Relaxed structures: Cd5ZnTe6

The amount of Sb in Cd5ZnTe6 was varied, by putting it in place of one Cd atom (site 4 of 5) in cells of 36 and 12 atoms. In each cell the atoms and the lattice relaxed.

Cd5ZnTe6 (P3m1), relaxed in LDA (VASP):
{"group": "P3m1", "cell": {"a": 4.48, "c": 22.172}, "sites": [["Cd", "1a", 0, 0, 0.1645], ["Cd", "1a", 0, 0, 0.5035], ["Cd", "1c", "2/3", "1/3", 0.334], ["Cd", "1c", "2/3", "1/3", 0.6733], ["Cd", "1c", "2/3", "1/3", 0.995], ["Te", "1a", 0, 0, 0.2897], ["Te", "1a", 0, 0, 0.6287], ["Te", "1a", 0, 0, 0.9506], ["Te", "1c", "2/3", "1/3", 0.1202], ["Te", "1c", "2/3", "1/3", 0.4592], ["Te", "1c", "2/3", "1/3", 0.7989], ["Zn", "1a", 0, 0, 0.8326]]}

Sb substituting for Cd (site 4 of 5) in Cd5ZnTe6 (P3m1), 20% Sb, relaxed in LDA (VASP):
12
Lattice="4.36 -0.0012 0.0015 -2.181 3.8795 -0.2469 0.0074 -1.4553 22.7919" pbc="T T T"
Te 2.161 1.516 2.577
Cd -0.02 0.253 3.692
Te -0.027 0.475 6.448
Cd 2.153 1.898 7.419
Te 2.177 1.05 10.082
Sb 0.003 -0.546 11.878
Te 2.175 1.721 14.149
Cd 2.177 -0.801 15.461
Te 2.178 -0.378 18.201
Zn 2.177 2.241 18.816
Te 2.173 2.34 21.419
Cd 2.174 -0.148 22.617
